Relaxed structures: YAlSi

One point defect at a time was put into YAlSi: Si-on-Al antisite; Y vacancy; Ar interstitial. The perfect cell has 30 atoms. Its lattice was held, and the atoms relaxed.

YAlSi (I41md), relaxed in r2SCAN:
{"group": "I4_1md", "cell": {"a": 4.108, "c": 14.43}, "sites": [["Al", "4a", 0, 0, 0.416], ["Si", "4a", 0, 0, 0.5809], ["Y", "4a", 0, 0, 0]]}

YAlSi (I41md), relaxed in PBEsol:
{"group": "I4_1md", "cell": {"a": 4.059, "c": 14.424}, "sites": [["Al", "4a", 0, 0, 0.4161], ["Si", "4a", 0, 0, 0.5805], ["Y", "4a", 0, 0, 0.0003]]}

A neutral Si-on-Al antisite in YAlSi (I41md), 30-atom cell, relaxed in r2SCAN:
30
Lattice="-4.1082 -8.2164 0 -8.2164 4.1082 0 -2.0541 6.1623 -7.215" pbc="T T T"
Y -10.27 6.162 -7.213
Si -8.216 0 -6.091
Si -12.324 4.111 -6.042
Si -8.219 4.104 -6.044
Si -4.105 4.112 -6.044
Si -8.217 8.214 -6.042
Al -8.201 -2.043 -4.829
Al -8.232 2.043 -4.829
Al -12.325 2.054 -4.824
Al -4.109 2.056 -4.812
Al -8.216 6.16 -4.812
Y -6.167 -4.123 -3.564
Y -10.277 -0.011 -3.609
Y -6.155 0.011 -3.609
Y -10.266 4.123 -3.564
Y -6.162 4.108 -3.605
Si -12.349 -2.055 -2.421
Si -8.218 -2.053 -2.438
Si -4.108 -2.054 -2.432
Si -8.215 2.053 -2.438
Si -4.084 2.055 -2.421
Si -6.162 -6.162 -1.221
Al -10.275 -2.056 -1.212
Al -2.053 -2.113 -1.21
Al -6.163 -1.995 -1.21
Al -6.158 2.056 -1.212
Y -8.193 -4.127 -0.028
Y -4.142 -4.131 -0.022
Y -4.074 0.023 -0.022
Y -0.023 0.019 -0.028

A neutral Si-on-Al antisite in YAlSi (I41md), 30-atom cell, relaxed in PBEsol:
30
Lattice="-4.0592 -8.1185 0 -8.1185 4.0592 0 -2.0296 6.0889 -7.212" pbc="T T T"
Y -10.148 6.089 -7.204
Si -8.118 0 -6.091
Si -12.177 4.063 -6.047
Si -8.121 4.053 -6.048
Si -4.057 4.065 -6.048
Si -8.119 8.115 -6.047
Al -8.102 -2.017 -4.822
Al -12.178 2.03 -4.821
Al -8.135 2.017 -4.822
Al -4.062 2.033 -4.809
Al -8.116 6.085 -4.809
Y -6.093 -4.073 -3.559
Y -10.155 -0.011 -3.603
Y -6.082 0.011 -3.603
Y -10.144 4.073 -3.559
Y -6.089 4.059 -3.601
Si -12.204 -2.031 -2.427
Si -8.12 -2.03 -2.442
Si -4.059 -2.03 -2.439
Si -8.117 2.03 -2.442
Si -4.033 2.031 -2.427
Si -6.089 -6.089 -1.217
Al -2.029 -2.094 -1.207
Al -10.153 -2.033 -1.209
Al -6.089 -1.965 -1.207
Al -6.083 2.033 -1.209
Y -8.091 -4.08 -0.026
Y -4.097 -4.086 -0.02
Y -4.022 0.027 -0.02
Y -0.027 0.021 -0.026

A neutral Y vacancy in YAlSi (I41md), 30-atom cell, relaxed in r2SCAN:
29
Lattice="-4.1082 -8.2164 0 -8.2164 4.1082 0 -2.0541 6.1623 -7.215" pbc="T T T"
Y -10.204 2.031 -7.186
Y -6.228 6.186 -7.186
Si -8.216 4.108 -6.081
Si -8.244 0.005 -6.034
Si -12.302 4.133 -6.021
Si -4.13 4.083 -6.021
Si -8.189 8.212 -6.034
Al -7.936 -2.057 -4.86
Al -12.605 2.057 -4.86
Al -8.188 2.058 -4.842
Al -4.108 2.054 -4.78
Al -8.245 6.158 -4.842
Y -10.29 4.083 -3.712
Y -6.143 4.133 -3.712
Y -10.27 0 -3.625
Y -6.163 -4.167 -3.532
Y -6.162 0.059 -3.532
Si -12.318 -2.018 -2.486
Si -8.223 2.018 -2.486
Si -4.048 -2.079 -2.439
Si -8.277 -2.03 -2.439
Si -4.108 2.054 -2.365
Al -6.162 -2.054 -1.251
Al -10.354 -2.375 -1.166
Al -1.97 -1.733 -1.166
Al -1.956 1.701 -1.175
Al -6.26 2.407 -1.175
Y -4.091 -4.111 -0.03
Y -8.234 0.003 -0.03

A neutral Y vacancy in YAlSi (I41md), 30-atom cell, relaxed in PBEsol:
29
Lattice="-4.0592 -8.1185 0 -8.1185 4.0592 0 -2.0296 6.0889 -7.212" pbc="T T T"
Y -10.068 2 -7.17
Y -6.169 6.119 -7.17
Si -8.118 4.059 -6.092
Si -8.164 0.002 -6.038
Si -4.105 4.032 -6.028
Si -12.132 4.086 -6.028
Si -8.073 8.116 -6.038
Al -7.771 -2.034 -4.862
Al -12.525 2.034 -4.862
Al -8.064 2.037 -4.843
Al -4.059 2.03 -4.765
Al -8.173 6.082 -4.843
Y -10.173 4.026 -3.727
Y -6.064 4.092 -3.727
Y -10.148 0 -3.632
Y -6.093 -4.127 -3.503
Y -6.085 0.068 -3.503
Si -12.164 -1.964 -2.493
Si -8.132 1.964 -2.493
Si -3.982 -2.063 -2.443
Si -8.196 -1.997 -2.443
Si -4.059 2.03 -2.347
Al -6.089 -2.03 -1.259
Al -10.251 -2.438 -1.155
Al -1.927 -1.621 -1.155
Al -1.908 1.608 -1.17
Al -6.21 2.451 -1.17
Y -4.036 -4.064 -0.035
Y -8.142 0.004 -0.035

A neutral Ar interstitial in YAlSi (I41md), 30-atom cell, relaxed in r2SCAN:
31
Lattice="-4.1082 -8.2164 0 -8.2164 4.1082 0 -2.0541 6.1623 -7.215" pbc="T T T"
Y -10.34 2.029 -7.154
Y -6.194 2.088 -7.154
Si -12.376 4.113 -6.051
Si -8.189 0.001 -5.998
Si -8.345 4.116 -5.997
Si -4.107 4.127 -5.98
Si -8.32 8.206 -5.98
Al -7.593 -2.034 -4.804
Al -4.018 2.046 -4.791
Al -12.514 2.071 -4.791
Al -8.267 2.058 -4.792
Al -8.941 6.151 -4.804
Ar -6.212 6.167 -4.814
Y -6.156 0.109 -3.504
Y -10.378 4.007 -3.504
Y -6.213 -4.104 -3.4
Y -10.359 0.225 -3.423
Y -6.174 3.892 -3.424
Si -8.244 -2.054 -2.44
Si -12.398 -2.045 -2.441
Si -4.173 -2.044 -2.376
Si -8.267 2.059 -2.398
Si -4.145 2.053 -2.376
Al -6.182 -6.157 -1.154
Al -10.321 -2.05 -1.246
Al -6.244 -2.05 -1.153
Al -2.101 -2.007 -1.136
Al -6.217 2.017 -1.137
Y -4.159 0.005 -0.261
Y -8.329 0.002 -0.107
Y -8.205 4.116 -0.108

A neutral Ar interstitial in YAlSi (I41md), 30-atom cell, relaxed in PBEsol:
31
Lattice="-4.0592 -8.1185 0 -8.1185 4.0592 0 -2.0296 6.0889 -7.212" pbc="T T T"
Y -10.217 2 -7.141
Y -6.12 2.068 -7.141
Si -12.227 4.064 -6.05
Si -8.101 -0.003 -6.004
Si -8.234 4.071 -6.003
Si -4.07 4.081 -5.983
Si -8.207 8.105 -5.983
Al -7.479 -2.011 -4.806
Al -12.372 2.046 -4.782
Al -8.169 2.034 -4.787
Al -3.967 2.022 -4.782
Al -8.855 6.078 -4.805
Ar -6.137 6.094 -4.824
Y -6.084 0.109 -3.498
Y -10.254 3.959 -3.498
Y -6.139 -4.055 -3.392
Y -10.236 0.206 -3.418
Y -6.103 3.862 -3.419
Si -12.239 -2.028 -2.457
Si -8.157 -2.023 -2.457
Si -4.125 -2.02 -2.377
Si -8.169 2.034 -2.4
Si -4.094 2.029 -2.377
Al -6.101 -6.079 -1.154
Al -10.198 -2.025 -1.237
Al -6.177 -2.031 -1.153
Al -2.074 -1.985 -1.134
Al -6.145 1.994 -1.134
Y -4.11 0.005 -0.25
Y -8.227 -0.003 -0.102
Y -8.109 4.071 -0.103
